Crystal record: CrFeTe2 (Pmma)

This crystal was derived from CrTe (P63/mmc) by making a 1 + 1 superlattice of Cr and Fe (10-10) planes.

Structure relaxed by PBEsol in the program VASP. Also run on that structure: r2SCAN (VASP). Relaxed separately: the machine-learned potential SevenNet-l3i5.

Computing times, on virtual CPUs of a shared server
Method | k-points | One run
PBEsol (VASP) | 9×6×5 | 3 min on 6 CPUs
r2SCAN (VASP) | 9×6×5 | 5.9 min on 6 CPUs
SevenNet-l3i5 | n/a | under 1 s on 1 CPU
One run is the wall time to compute the 8-atom cell from scratch, at fixed geometry with those k-points, plus any analysis of its bands, orbitals and charges, which differs between methods.

The density of states is a broadened average over interpolated bands, and can be 20% or more from the value at the Fermi level itself. Bulk CrFeTe2 (1 + 1 superlattice) was computed with parallel spins. At its relaxed geometry under PBEsol, the lower of two antiparallel starts ends about 25 meV per magnetic atom lower, so the moment, gap and stability given are not the ground state's.

data_CrFeTe2
_symmetry_space_group_name_H-M 'Pmma'
_symmetry_Int_Tables_number 51
_cell_length_a 5.436
_cell_length_b 4.056
_cell_length_c 6.952
_cell_angle_alpha 90
_cell_angle_beta 90
_cell_angle_gamma 90
loop_
_atom_site_label
_atom_site_fract_x
_atom_site_fract_y
_atom_site_fract_z
Fe1 0 0 0
Cr1 0 0.5 0.5
Te1 0.25 0 0.3293
Te2 0.75 0.5 0.1592

At 0 K, SevenNet-l3i5 finds it unstable, with imaginary vibration at the zone centre (down to 82i cm⁻¹). In PBEsol it is unstable against its elements.

Property | Method and value
Formation energy (eV/atom) | PBEsol gives 0.090, SevenNet-l3i5 gives 0.022
Spin moment per atom (μB) | PBEsol gives 1.25, r2SCAN gives 1.56
Volume per atom (Å³) | PBEsol gives 19.16, SevenNet-l3i5 gives 20.36
Bulk modulus (GPa) | SevenNet-l3i5 gives 50
Density of states within 0.4 eV of E_F (states/eV per atom) | PBEsol gives 1.06, r2SCAN gives 0.71

It has no band gap in PBEsol, and the states at the Fermi level are mainly Fe d and Cr d.